Computed properties of NiSiP (F-43m)

This crystal was modelled from NiAlP (F-43m) by replacing Al by Si.

We optimised the atoms and lattice with plane-wave r2SCAN in our DFT code, keeping the symmetry. For comparison we relaxed it with PBEsol (our DFT code).

Computing times, on virtual CPUs of a shared AMD EPYC server
Method | k-points | One run
r2SCAN (our DFT code) | 12×12×12 | 22 s on 1 CPU
PBEsol (our DFT code) | 12×12×12 | 17 s on 1 CPU
r2SCAN-L (VASP) | 12×12×12 | not given
r2SCAN+rVV10 (our DFT code) | 12×12×12 | 13 s on 1 CPU
HSE06 (our DFT code) | 10×10×10 | 39 s on 2 CPUs
RPA@r2SCAN (VASP) | n/a | not given
PBEsol+DMFT (w2dynamics) | 20×20×20 | not given
One run is the wall time to compute the 3-atom cell from scratch, at fixed geometry with those k-points, plus any analysis of its bands, orbitals and charges, which differs between methods. The RPA's time for a cell covers about twenty starts of its program, on the primitive cell and several k-meshes, which count as one run. DMFT's k-points and times are for primitive cells, which can have fewer atoms, and one run covers its bands and all the iterations of its loop.

The properties listed below are for a state with no moment on Ni. The formation energy's elemental references include orthorhombic P. The plasma energy is the unscreened one, from the bands' slopes on the Fermi surface, which was sampled on a fine grid of its own, and not on the k-mesh. It is not the plasmon's energy, which is shifted by transitions between bands. Among metals that have been measured, Drude fits to optical data mostly come within 10% of such values for simple and noble metals. They are up to about 40% lower for transition metals and their compounds, and lower still for strongly correlated ones. The product ρλ of resistivity and mean free path follows from the Fermi surface alone, which was sampled on a fine grid of its own, and not on the k-mesh. It assumes one mean free path λ for all electrons, and gives neither ρ nor λ by itself. The smaller it is, the less resistivity a thin film's or wire's surfaces add. As a guide to real films it is rough: among metals that have been measured, fits to resistivity against thickness match it for some, and are larger for most, at times tenfold.

data_NiSiP
_symmetry_space_group_name_H-M 'F-43m'
_symmetry_Int_Tables_number 216
_cell_length_a 5.469
_cell_length_b 5.469
_cell_length_c 5.469
_cell_angle_alpha 90
_cell_angle_beta 90
_cell_angle_gamma 90
loop_
_atom_site_label
_atom_site_fract_x
_atom_site_fract_y
_atom_site_fract_z
Si1 0.25 0.25 0.25
P1 0.25 0.25 0.75
Ni1 0 0 0

Property | r2SCAN | PBEsol
Formation energy (eV/atom) | −0.120 | −0.261
Volume per atom (Å³) | 13.63 | 13.50
Drude plasma energy (mean over directions), in eV | 6.09 | 6.10
Resistivity times mean free path, ρλ (mean over directions), in 10⁻¹⁶ Ω m² | 8.6 | 8.2

It has no band gap in r2SCAN. It has none in HSE06 either. Dynamical mean-field theory (PBEsol+DMFT in w2dynamics; U = 8.5 eV and J = 0.93 eV on Ni d; a static U of 2 eV on P p) describes the paramagnet at 600 K. Such results depend on U and J, and some true Mott insulators stay metals. The paramagnet is a Fermi liquid. It has a mass enhancement of 1.1 and no large unscreened d moment.

At 0 K, PBEsol finds it unstable against strain. The RPA's numerical error is about 5 meV per atom in a crystal with a clear gap and 15 in one without, or at times three times that, so it doesn't resolve smaller differences. Its formation energies count from magnetic elements whose own energies can be 0.1 to 0.2 eV per atom off. In RPA@r2SCAN (VASP), at the r2SCAN geometry, this crystal's formation energy from the elements is −0.038 eV/atom.